Computed properties of V2AlC (R3m)

The starting structure is a calculated one from the Alexandria database (agm005117912).

r2SCAN: meta-GGA DFT (our DFT code), gave the structure
PBEsol: plane-wave DFT (our DFT code), relaxed for itself

Computing times, on virtual CPUs of a shared AMD EPYC server
Method | k-points | One run
r2SCAN (our DFT code) | 15×15×15 | 80 s on 1 CPU
PBEsol (our DFT code) | 15×15×15 | 42 s on 1 CPU
SCAN (VASP) | 15×15×15 | not given
HSE06 (our DFT code) | 12×12×12 | 84 s on 6 CPUs
One run is the wall time to compute the 4-atom cell from scratch, at fixed geometry with those k-points, plus any analysis of its bands, orbitals and charges, which differs between methods.

The formation energy's elemental references include diamond-cubic C. The plasma energy is the unscreened one, from the bands' slopes on the Fermi surface, which was sampled on a fine grid of its own, and not on the k-mesh. It is not the plasmon's energy, which is shifted by transitions between bands. Among metals that have been measured, Drude fits to optical data mostly come within 10% of such values for simple and noble metals. They are up to about 40% lower for transition metals and their compounds, and lower still for strongly correlated ones. The mean over directions is a root mean square, and can be far from the value in any one direction: here the values in the basal plane and along c differ by a factor of up to 2.2. The resistivity is only the part that phonons cause in a perfect, ordered crystal, by the Boltzmann equation with harmonic phonons and no thermal expansion. In tests, half of 74 compounds measured 1.1 to 2 times r2SCAN's value, or 1.2 to 2.1 times PBEsol's, in part from their defects. A quarter measured more, carbides often several times as much, and a few about a third less than was computed. The mean over directions is the inverse of the mean conductivity, and is near a polycrystal's value.

Property | Method and value
Formation energy (eV/atom) | r2SCAN gives −0.605, PBEsol gives −0.571
Volume per atom (Å³) | r2SCAN gives 11.84, PBEsol gives 11.69
Resistivity from phonons at 300 K (mean over directions), in μΩ cm | r2SCAN gives 19.3, PBEsol gives 16.3
Drude plasma energy (mean over directions), in eV | r2SCAN gives 4.19, PBEsol gives 4.05

It has no band gap in r2SCAN, and the states at the Fermi level are mainly V d. It has none in HSE06 either. RPA@r2SCAN in the program VASP has no result, as it didn't converge within the allowed steps.

A sample of this composition has been made, with a cell that fits P63/mmc (Etzkorn et al., 2007).

At 0 K, r2SCAN finds no imaginary vibration in a supercell of 500 atoms.

Trigonal, R3m (No. 160, hexagonal axes), with a = 2.882 Å, c = 19.742 Å
C 3a (0, 0, 0.6103)
Al 3a (0, 0, 0.4427)
V 3a (0, 0, 0.0002), 3a (0, 0, 0.2198)